Relaxed structures: InTaO2S2

Films of InTaO2S2 with (100) faces were cut to different thicknesses. Each has the bulk's composition, and bare surfaces. Indices refer to the conventional cell of the ordered crystal (Cmmm). The in-plane lattice was held at the bulk's, and all atoms relaxed.

The (100) surface of InTaO2S2 (Cmmm), 6.8 Å film, relaxed in PBE (VASP):
12
Lattice="8.8936 0 0 0 3.403 0 0 0 19.1362" pbc="T T F"
O 4.447 1.702 6.262
In 4.447 0 7.301
S 1.624 0 7.574
S 7.27 0 7.574
Ta 0 1.702 8.198
O 4.447 1.702 9.134
O 0 1.702 10.003
Ta 4.447 1.702 10.938
S 2.823 0 11.562
S 6.07 0 11.562
In 0 0 11.835
O 0 1.702 12.874

The (100) surface of InTaO2S2 (Cmmm), 10.1 Å film, relaxed in PBE (VASP):
18
Lattice="8.8936 0 0 0 3.403 0 0 0 22.5121" pbc="T T F"
O 4.447 1.702 6.579
S 1.609 0 7.316
S 7.284 0 7.316
In 4.447 0 7.728
Ta 0 1.702 7.922
O 4.447 1.702 9.319
O 0 1.702 9.789
In 0 0 11.256
S 2.614 0 11.256
S 6.279 0 11.256
Ta 4.447 1.702 11.256
O 0 1.702 12.723
O 4.447 1.702 13.193
Ta 0 1.702 14.59
In 4.447 0 14.784
S 1.609 0 15.196
S 7.284 0 15.196
O 4.447 1.702 15.933

The (100) surface of InTaO2S2 (Cmmm), 13.5 Å film, relaxed in PBE (VASP):
24
Lattice="8.8936 0 0 0 3.403 0 0 0 25.8879" pbc="T T F"
O 4.447 1.702 6.309
In 4.447 0 7.393
S 1.609 0 7.473
S 7.284 0 7.473
Ta 0 1.702 8.093
O 4.447 1.702 9.109
O 0 1.702 9.933
Ta 4.447 1.702 10.968
S 2.689 0 11.14
S 6.205 0 11.14
In 0 0 11.55
O 0 1.702 12.757
O 4.447 1.702 13.131
In 4.447 0 14.338
S 1.758 0 14.748
S 7.136 0 14.748
Ta 0 1.702 14.92
O 4.447 1.702 15.955
O 0 1.702 16.779
Ta 4.447 1.702 17.795
S 2.837 0 18.415
S 6.056 0 18.415
In 0 0 18.494
O 0 1.702 19.578
